Crystal record: Mg7Pd2Ag (P3m1)

The starting structure is a calculated one from the Alexandria database (agm003513529).

We optimised the atoms and lattice with plane-wave r2SCAN in our DFT code, keeping the symmetry. For comparison we relaxed it with PBEsol (our DFT code) and the machine-learned potential MACE-MPA-0.

Computing times, on virtual CPUs of a shared AMD EPYC server
Method | k-points | One run
r2SCAN (our DFT code) | 8×8×3 | 60 s on 1 CPU
r2SCAN (VASP) | 8×8×3 | not given
PBEsol (our DFT code) | 8×8×3 | 36 s on 1 CPU
r2SCAN+rVV10 (our DFT code) | 8×8×3 | 44 s on 1 CPU
HSE06 (our DFT code) | 8×8×3 | 97 s on 6 CPUs
MACE-MPA-0 | n/a | under 1 s on 1 CPU
One run is the wall time to compute the 10-atom cell from scratch, at fixed geometry with those k-points, plus any analysis of its bands, orbitals and charges, which differs between methods.

The density of states is a broadened average over interpolated bands, and can be 20% or more from the value at the Fermi level itself.

The crystal is trigonal (P3m1). Its primitive cell in extended XYZ format, in Å:
10
Lattice="4.6197 0 0 -2.3099 4.0008 0 0 0 10.9221" pbc="T T T"
Mg 0 0 0.005
Mg 0 0 2.831
Mg 0 0 5.793
Mg 0 2.667 4.044
Mg 0 2.667 9.294
Mg 2.31 1.334 1.516
Mg 2.31 1.334 7.581
Pd 0 0 8.366
Pd 0 2.667 1.259
Ag 2.31 1.334 4.565

At 0 K, PBEsol finds no imaginary vibration at the zone centre, though MACE-MPA-0 finds it unstable, with imaginary vibration in a supercell of 40 atoms (down to 53i cm⁻¹).

Property | r2SCAN | PBEsol | MACE-MPA-0
Formation energy (eV/atom) | −0.282 | −0.280 | −0.309
Volume per atom (Å³) | 20.19 | 19.96 | 20.68
Bulk modulus (GPa) | n/a | 58 | 47
Density of states at E_F (states/eV per atom) | 0.39 | 0.41 | n/a
Highest phonon at Γ (cm⁻¹) | n/a | 326 | 292

It has no band gap in r2SCAN. It has none in HSE06 either. The force field EAM has no result, as it relaxes the crystal to another structure.